Relaxed structures: HfRuCoAl

In HfRuCoAl, every Al atom was replaced by Si, Zn or Ga. Each began in the structure of HfRuCoAl, and the atoms and the lattice relaxed within its symmetry.

HfRuCoAl (F-43m), relaxed in OFR2 (VASP):
{"group": "F-43m", "cell": {"a": 6.082}, "sites": [["Al", "4b", 0, 0, 0.5], ["Co", "4c", 0.25, 0.25, 0.25], ["Hf", "4a", 0, 0, 0], ["Ru", "4d", 0.25, 0.25, 0.75]]}

HfRuCoAl (F-43m), relaxed in HSEsol (our DFT code):
{"group": "F-43m", "cell": {"a": 6.06}, "sites": [["Al", "4b", 0, 0, 0.5], ["Co", "4c", 0.25, 0.25, 0.25], ["Hf", "4a", 0, 0, 0], ["Ru", "4d", 0.25, 0.25, 0.75]]}

HfRuCoSi (F-43m), spin-polarized, relaxed in LDA (VASP):
{"group": "F-43m", "cell": {"a": 5.976}, "sites": [["Co", "4c", 0.25, 0.25, 0.25], ["Hf", "4a", 0, 0, 0], ["Ru", "4d", 0.25, 0.25, 0.75], ["Si", "4b", 0, 0, 0.5]]}

HfRuCoSi (F-43m), spin-polarized, relaxed in r2SCAN (our DFT code):
{"group": "F-43m", "cell": {"a": 6.058}, "sites": [["Co", "4c", 0.25, 0.25, 0.25], ["Hf", "4a", 0, 0, 0], ["Ru", "4d", 0.25, 0.25, 0.75], ["Si", "4b", 0, 0, 0.5]]}

HfRuCoSi (F-43m), spin-polarized, relaxed in OFR2 (VASP):
{"group": "F-43m", "cell": {"a": 6.024}, "sites": [["Co", "4c", 0.25, 0.25, 0.25], ["Hf", "4a", 0, 0, 0], ["Ru", "4d", 0.25, 0.25, 0.75], ["Si", "4b", 0, 0, 0.5]]}

HfRuCoSi (F-43m), spin-polarized, relaxed in HSEsol (our DFT code):
{"group": "F-43m", "cell": {"a": 6.03}, "sites": [["Co", "4c", 0.25, 0.25, 0.25], ["Hf", "4a", 0, 0, 0], ["Ru", "4d", 0.25, 0.25, 0.75], ["Si", "4b", 0, 0, 0.5]]}

HfRuCoSi (F-43m), spin-polarized, relaxed in HSE06 (our DFT code):
{"group": "F-43m", "cell": {"a": 6.081}, "sites": [["Co", "4c", 0.25, 0.25, 0.25], ["Hf", "4a", 0, 0, 0], ["Ru", "4d", 0.25, 0.25, 0.75], ["Si", "4b", 0, 0, 0.5]]}

HfRuCoZn (F-43m), relaxed in LDA (VASP):
{"group": "F-43m", "cell": {"a": 6.016}, "sites": [["Co", "4c", 0.25, 0.25, 0.25], ["Hf", "4a", 0, 0, 0], ["Ru", "4d", 0.25, 0.25, 0.75], ["Zn", "4b", 0, 0, 0.5]]}

HfRuCoZn (F-43m), relaxed in r2SCAN (our DFT code):
{"group": "F-43m", "cell": {"a": 6.109}, "sites": [["Co", "4c", 0.25, 0.25, 0.25], ["Hf", "4a", 0, 0, 0], ["Ru", "4d", 0.25, 0.25, 0.75], ["Zn", "4b", 0, 0, 0.5]]}

HfRuCoZn (F-43m), relaxed in OFR2 (VASP):
{"group": "F-43m", "cell": {"a": 6.074}, "sites": [["Co", "4c", 0.25, 0.25, 0.25], ["Hf", "4a", 0, 0, 0], ["Ru", "4d", 0.25, 0.25, 0.75], ["Zn", "4b", 0, 0, 0.5]]}

HfRuCoZn (F-43m), relaxed in HSEsol (our DFT code):
{"group": "F-43m", "cell": {"a": 6.064}, "sites": [["Co", "4c", 0.25, 0.25, 0.25], ["Hf", "4a", 0, 0, 0], ["Ru", "4d", 0.25, 0.25, 0.75], ["Zn", "4b", 0, 0, 0.5]]}

HfRuCoZn (F-43m), relaxed in HSE06 (our DFT code):
{"group": "F-43m", "cell": {"a": 6.122}, "sites": [["Co", "4c", 0.25, 0.25, 0.25], ["Hf", "4a", 0, 0, 0], ["Ru", "4d", 0.25, 0.25, 0.75], ["Zn", "4b", 0, 0, 0.5]]}

HfRuCoGa (F-43m), relaxed in LDA (VASP):
{"group": "F-43m", "cell": {"a": 6.027}, "sites": [["Co", "4c", 0.25, 0.25, 0.25], ["Ga", "4b", 0, 0, 0.5], ["Hf", "4a", 0, 0, 0], ["Ru", "4d", 0.25, 0.25, 0.75]]}

HfRuCoGa (F-43m), relaxed in OFR2 (VASP):
{"group": "F-43m", "cell": {"a": 6.074}, "sites": [["Co", "4c", 0.25, 0.25, 0.25], ["Ga", "4b", 0, 0, 0.5], ["Hf", "4a", 0, 0, 0], ["Ru", "4d", 0.25, 0.25, 0.75]]}

HfRuCoGa (F-43m), relaxed in HSEsol (our DFT code):
{"group": "F-43m", "cell": {"a": 6.057}, "sites": [["Co", "4c", 0.25, 0.25, 0.25], ["Ga", "4b", 0, 0, 0.5], ["Hf", "4a", 0, 0, 0], ["Ru", "4d", 0.25, 0.25, 0.75]]}

HfRuCoGa (F-43m), relaxed in HSE06 (our DFT code):
{"group": "F-43m", "cell": {"a": 6.108}, "sites": [["Co", "4c", 0.25, 0.25, 0.25], ["Ga", "4b", 0, 0, 0.5], ["Hf", "4a", 0, 0, 0], ["Ru", "4d", 0.25, 0.25, 0.75]]}

HfRuCoZn (F-43m), held on the lattice of HfRuCoAl, spin-polarized, relaxed in PBEsol (our DFT code):
{"group": "F-43m", "cell": {"a": 6.087}, "sites": [["Co", "4c", 0.25, 0.25, 0.25], ["Hf", "4a", 0, 0, 0], ["Ru", "4d", 0.25, 0.25, 0.75], ["Zn", "4b", 0, 0, 0.5]]}

HfRuCoZn (F-43m), held on the lattice of HfRuCoAl, spin-polarized, relaxed in LDA (VASP):
{"group": "F-43m", "cell": {"a": 6.035}, "sites": [["Co", "4c", 0.25, 0.25, 0.25], ["Hf", "4a", 0, 0, 0], ["Ru", "4d", 0.25, 0.25, 0.75], ["Zn", "4b", 0, 0, 0.5]]}

HfRuCoZn (F-43m), held on the lattice of HfRuCoAl, spin-polarized, relaxed in r2SCAN (our DFT code):
{"group": "F-43m", "cell": {"a": 6.113}, "sites": [["Co", "4c", 0.25, 0.25, 0.25], ["Hf", "4a", 0, 0, 0], ["Ru", "4d", 0.25, 0.25, 0.75], ["Zn", "4b", 0, 0, 0.5]]}

HfRuCoZn (F-43m), held on the lattice of HfRuCoAl, spin-polarized, relaxed in OFR2 (VASP):
{"group": "F-43m", "cell": {"a": 6.082}, "sites": [["Co", "4c", 0.25, 0.25, 0.25], ["Hf", "4a", 0, 0, 0], ["Ru", "4d", 0.25, 0.25, 0.75], ["Zn", "4b", 0, 0, 0.5]]}

HfRuCoZn (F-43m), held on the lattice of HfRuCoAl, spin-polarized, relaxed in HSEsol (our DFT code) (doubtful):
{"group": "F-43m", "cell": {"a": 6.06}, "sites": [["Co", "4c", 0.25, 0.25, 0.25], ["Hf", "4a", 0, 0, 0], ["Ru", "4d", 0.25, 0.25, 0.75], ["Zn", "4b", 0, 0, 0.5]]}

HfRuCoZn (F-43m), held on the lattice of HfRuCoAl, spin-polarized, relaxed in HSE06 (our DFT code) (doubtful):
{"group": "F-43m", "cell": {"a": 6.105}, "sites": [["Co", "4c", 0.25, 0.25, 0.25], ["Hf", "4a", 0, 0, 0], ["Ru", "4d", 0.25, 0.25, 0.75], ["Zn", "4b", 0, 0, 0.5]]}
